Hf3TaCu4 (P4/mmm)

This crystal was derived from Hf3TaMn4 (P4/mmm) by replacing Mn by Cu.

Quantum ESPRESSO relaxed the cell in PBEsol, with GBRV 1.5 ultrasoft PBEsol pseudopotentials, cutoffs of 50 Ry for the orbitals and 400 Ry for the density, and Gaussian smearing of 0.1 eV. A copy was also relaxed with the machine-learned potential MACE-MPA-0.

Computing times, on virtual CPUs of a shared Intel Xeon server
Method | k-points | One run
PBEsol (Quantum ESPRESSO) | 11×11×3 | 4.3 min on 8 CPUs
TM (VASP) | 11×11×3 | not given
MACE-MPA-0 | n/a | under 1 s on 1 CPU
One run is the wall time to compute the 8-atom cell from scratch, at fixed geometry with those k-points, plus any analysis of its bands, orbitals and charges, which differs between methods.

A machine-learned potential finds that this structure, once disturbed, distorts and gains at least 11 meV per atom. The density of states is a broadened average over interpolated bands, and can be 20% or more from the value at the Fermi level itself.

Method | Formation energy (eV/atom) | Volume per atom (Å³) | Bulk modulus (GPa) | Density of states at E_F (states/eV per atom)
PBEsol | −0.032 | 15.82 | n/a | 1.17
MACE-MPA-0 | −0.012 | 16.32 | 128 | n/a

It has no band gap in PBEsol.

At 0 K, MACE-MPA-0 finds it unstable, with imaginary vibration in a supercell of 32 atoms (down to 72i cm⁻¹).

data_Hf3TaCu4
_symmetry_space_group_name_H-M 'P4/mmm'
_symmetry_Int_Tables_number 123
_cell_length_a 3.179
_cell_length_b 3.179
_cell_length_c 12.528
_cell_angle_alpha 90
_cell_angle_beta 90
_cell_angle_gamma 90
loop_
_atom_site_label
_atom_site_fract_x
_atom_site_fract_y
_atom_site_fract_z
Cu1 0.5 0.5 0.1279
Cu2 0.5 0.5 0.3856
Hf1 0 0 0
Hf2 0 0 0.2576
Ta1 0 0 0.5